Computed properties of In3AlGa2P5Bi (Cm)

This crystal was derived from In3Al3P5Sb (Cm; itself made from InP by substitution) by replacing Sb by Bi, then replacing 66.7% of the Al by Ga in an ordered pattern.

How was it computed?
We optimised the atoms and lattice with plane-wave r2SCAN in our DFT code, keeping the symmetry. For comparison we relaxed it with the hybrid HSE06 (our DFT code).

Computing times, on virtual CPUs of a shared Intel Xeon server
Method | k-points | One run
r2SCAN (our DFT code) | 6×6×3 | 4.1 min on 1 CPU
MS-PBEl (VASP) | 6×6×3 | not given
r2SCAN+SOC (our DFT code) | 6×6×3 | 3.4 min on 2 CPUs
HSE06 (our DFT code) | 4×4×2 | 84 s on 2 CPUs
One run is the wall time to compute the 12-atom cell from scratch, at fixed geometry with those k-points, plus any analysis of its bands, orbitals and charges, which differs between methods. Semilocal runs correct the energies, forces and stresses of HSE06 (our DFT code) for a coarse k-mesh, and a single run's time leaves them out.

Spin-orbit coupling is left out of the properties listed below, though the crystal holds Bi. The formation energy's elemental references include orthorhombic P. The HSE06 k-mesh is coarse, which can put its gap about 0.05 eV off.

Where are the atoms?
data_In3AlGa2P5Bi
_symmetry_space_group_name_H-M 'Cm'
_symmetry_Int_Tables_number 8
_cell_length_a 15.268
_cell_length_b 4.103
_cell_length_c 9.82
_cell_angle_alpha 90
_cell_angle_beta 105.54
_cell_angle_gamma 90
loop_
_atom_site_label
_atom_site_fract_x
_atom_site_fract_y
_atom_site_fract_z
Ga1 0.3892 0 0.3063
Al1 0.7809 0 0.5597
Ga2 0.7084 0 0.9328
P1 0.2669 0 0.4202
P2 0.9792 0 0.344
P3 0.9289 0 0.7178
P4 0.6624 0 0.6813
P5 0.5985 0 0.0619
In1 0.1113 0 0.2214
In2 0.0615 0 0.605
In3 0.4476 0 0.8746
Bi1 0.3152 0 0.025

What does the calculation predict?
Property | r2SCAN | HSE06
Band gap (eV) | 0.20 | 0.56
Formation energy (eV/atom) | −0.343 | −0.326
Volume per atom (Å³) | 24.69 | 24.67

The r2SCAN gap is so narrow that the bands may be crossed or inverted. The machine-learned potential PET-OMAD-S+D3(BJ) disagrees on the formation energy, giving −0.165 eV/atom. The tight-binding model GFN1-xTB has no result, as it failed a test of convergence.

What is known of its stability?
At 0 K, r2SCAN finds no imaginary vibration at the zone centre. Its r2SCAN energy of mixing from In3Al3P5Bi and In3Ga3P5Bi in the Cm structure is −10 meV/atom.